Hexagonal Ca2GdCo6Zn9 from first principles

The starting structure is that of CaNi2Zn3 (P6/mmm), with the Ca on one of its sites replaced by Gd, and Ni replaced by Co.

VASP relaxed the atoms and the lattice in PBE+U, with PBE PAW potentials (Ca_pv, Co, Zn, Gd), a 520 eV cutoff, Gaussian smearing of 0.1 eV, U = 6 eV on Gd f and 4×4×7 k-points along the computed cell's own vectors. The spins are collinear and spin–orbit coupling is left out, so no moment has an orbital part. An atom's moment is the part within a sphere round it, so the atoms' moments needn't add up to the cell's. In a test, a search of spin orders like the one below ended with antiparallel spins for three in four known antiferromagnets, and with parallel ones for seven in eight ferromagnets.

Computing times, on virtual CPUs of a shared Intel Xeon server
Method | k-points | Work | Runs | Total CPU time
PBE+U (VASP) | 4×4×7 | 1 cell of 18 atoms, relaxed | 4 | 7.8 h
A total includes any relaxation, mostly from another method's geometry, and further runs for band edges, spin states, other properties or references, whose cells and meshes can differ.

The PBE+U formation energy is against the pure elements, each relaxed by the same method, and has no fitted corrections. In a test on known compounds, such values lay typically 0.05 eV per atom from measured enthalpies, and over 0.18 in one case of ten. It doesn't show whether the crystal is stable against other compounds.

The crystal is hexagonal, P6/mmm (No. 191), with a = 8.963 Å, c = 4.089 Å. These and the sites are of the conventional cell, and the computed one has 18 atoms.

Element | Site | Position | Spin moment in PBE+U (μB)
Ca | 2c | 1/3, 2/3, 0 | 0.03
Co | 6m | 0.1771, 0.3542, 1/2 | −0.40
Zn | 3g | 0, 1/2, 1/2 | 0.02
Zn | 6j | 0, 0.2930, 0 | 0.01
Gd | 1b | 0, 0, 1/2 | 6.95

Net spin moment of the 18-atom cell: PBE+U gives 5.22 μB
Formation energy: PBE+U gives −0.165 eV/atom
Volume: PBE+U gives 15.81 Å³ per atom

In PBE+U the state given has antiparallel spins that don't cancel, and no gap or one of under 0.1 eV. Its spins started with sizes of 2.5 μB on Co and 7 μB on Gd. The crystal was first relaxed from a start with the spin of Gd opposed to those of the 3d metals, and two other patterns of signs were then tried at that geometry. The first state is the one given. The nearest other had parallel spins, with a net moment of 8.89 μB for this cell, and lay 6 meV per atom of Co or Gd above it. So small a difference leaves the true order open. The relaxation kept the symmetry of the atoms and their starting spins. Any distortions of under 0.02 Å were then averaged out.